Relaxed structures: WSi2

Biaxial strain was applied to WSi2 in the (100) plane. Positive strain is tensile. The atoms and the rest of the lattice relaxed, so that the only stress is the imposed one.

WSi2 (I4/mmm), -0.75% biaxial strain in the (100) plane, relaxed in PBE (GPAW):
{"group": "Immm", "cell": {"a": 3.207, "b": 3.244, "c": 7.818}, "sites": [["Si", "4i", 0, 0, 0.3343], ["W", "2a", 0, 0, 0]]}

WSi2 (I4/mmm), -1.5% biaxial strain in the (100) plane, relaxed in PBE (GPAW):
{"group": "Immm", "cell": {"a": 3.183, "b": 3.257, "c": 7.759}, "sites": [["Si", "4i", 0, 0, 0.3341], ["W", "2a", 0, 0, 0]]}

WSi2 (I4/mmm), -2.25% biaxial strain in the (100) plane, relaxed in PBE (GPAW):
{"group": "Immm", "cell": {"a": 3.159, "b": 3.271, "c": 7.7}, "sites": [["Si", "4i", 0, 0, 0.3341], ["W", "2a", 0, 0, 0]]}

WSi2 (I4/mmm), -2.25% biaxial strain in the (100) plane, other dimensions held, relaxed in PBE (GPAW):
{"group": "Immm", "cell": {"a": 3.159, "b": 3.231, "c": 7.7}, "sites": [["Si", "4i", 0, 0, 0.3338], ["W", "2a", 0, 0, 0]]}
